Trigonal Ag4Ga4Se7Te from first principles

This crystal was modelled from In4Ga4Se7Te (P3m1; itself made from InSe by substitution) by replacing In by Ag.

rev-vdW-DF2: plane-wave DFT (VASP), gave the structure
TASK: meta-GGA DFT (VASP), at the rev-vdW-DF2 geometry

Computing times, on virtual CPUs of a shared Intel Xeon server
Method | k-points | One run
rev-vdW-DF2 (VASP) | 9×9×1 | not given
r2SCAN+D3(BJ) (GPAW) | 9×9×1 | 12 min on 8 CPUs
TASK (VASP) | 9×9×1 | not given
HSE06+D3(BJ) (VASP) | 5×5×1 | not given
One run is the wall time to compute the 16-atom cell from scratch, at fixed geometry with those k-points, plus any analysis of its bands, orbitals and charges, which differs between methods.

An atom moved by 1.4 Å as the cell relaxed, so its bonds may not be those that it was built with. The cell's proportions changed by 36% as it relaxed. A machine-learned potential finds that this structure, once disturbed, distorts and gains at least 182 meV per atom. TASK is a meta-GGA for band gaps, whose exchange depends strongly on the kinetic energy density, with LDA correlation. The density of states is a broadened average over interpolated bands, and can be 20% or more from the value at the Fermi level itself.

The crystal is trigonal, P3m1 (No. 156), with a = 4.274 Å, c = 26.113 Å. Its sites are Ga 1a (0, 0, 0.2841), 1b (1/3, 2/3, 0.4520), 1a (0, 0, 0.7120), 1b (1/3, 2/3, 0.9280); Se 1c (2/3, 1/3, 0.4124), 1c (2/3, 1/3, 0.0588), 1b (1/3, 2/3, 0.3223), 1b (1/3, 2/3, 0.1939), 1c (2/3, 1/3, 0.9633), 1c (2/3, 1/3, 0.5396), 1b (1/3, 2/3, 0.8378); Ag 1a (0, 0, 0.1721), 1b (1/3, 2/3, 0.0951), 1a (0, 0, 0.8086), 1b (1/3, 2/3, 0.5565); Te 1b (1/3, 2/3, 0.6634).

Method | Formation energy (eV/atom) | Volume per atom (Å³) | Density of states within 0.4 eV of E_F (states/eV per atom)
rev-vdW-DF2 | −0.057 | 25.81 | 0.47
TASK | n/a | n/a | 0.38

It has no band gap in rev-vdW-DF2.